Computed properties of Ba4AlInSn2Sb2 (Pm)

This crystal was derived from Ba2GaSnAs (P21/m) by replacing Ga by Al, then replacing 50% of the Al by In in an ordered pattern, then replacing As by Sb.

How was it computed?
PBEsol: plane-wave DFT (VASP), gave the structure
PET-OMAD-S: machine-learned potential, relaxed for itself
TASK: meta-GGA DFT (VASP), at the PBEsol geometry

Computing times, on virtual CPUs of a shared Intel Xeon server
Method | k-points | One run
PBEsol (VASP) | 5×7×4 | not given
r2SCAN (GPAW) | 5×7×4 | 9.6 min on 8 CPUs
TASK (VASP) | 5×7×4 | not given
PET-OMAD-S | n/a | under 1 s on 1 CPU
One run is the wall time to compute the 10-atom cell from scratch, at fixed geometry with those k-points, plus any analysis of its bands, orbitals and charges, which differs between methods.

An atom moved by 0.9 Å as the cell relaxed, so its bonds may not be those that it was built with. The cell's proportions changed by 41% as it relaxed. Spin-orbit coupling is left out of the properties listed below, though the crystal holds Sb. TASK is a meta-GGA for band gaps, whose exchange depends strongly on the kinetic energy density, with LDA correlation.

Where are the atoms?
The crystal is monoclinic (Pm). Its primitive cell in JSON:
{"lattice_angstrom": [[8.6484, 0.0, 1.2846], [0.0, 4.9199, 0.0], [-1.7273, 0.0, 8.1567]], "species": ["In", "Al", "Sb", "Sb", "Sn", "Sn", "Ba", "Ba", "Ba", "Ba"], "fractional": [[0.5881, 0.75, 0.6645], [0.408, 0.25, 0.342], [0.9045, 0.75, 0.7721], [0.1077, 0.25, 0.2292], [0.5679, 0.75, 0.2917], [0.4165, 0.25, 0.7049], [0.1958, 0.75, 0.5069], [0.804, 0.25, 0.488], [0.2533, 0.75, 0.9951], [0.7542, 0.25, 0.0056]]}

What does the calculation predict?
Band gap (eV): PBEsol gives 0.00, TASK gives 0.24
Formation energy (eV/atom): PBEsol gives −0.727, PET-OMAD-S gives −0.719
Volume per atom (Å³): PBEsol gives 35.80, PET-OMAD-S gives 35.94
Bulk modulus (GPa): PET-OMAD-S gives 27

It has no band gap in PBEsol.

What is known of its stability?
At 0 K, PET-OMAD-S finds no imaginary vibration in a supercell of 80 atoms.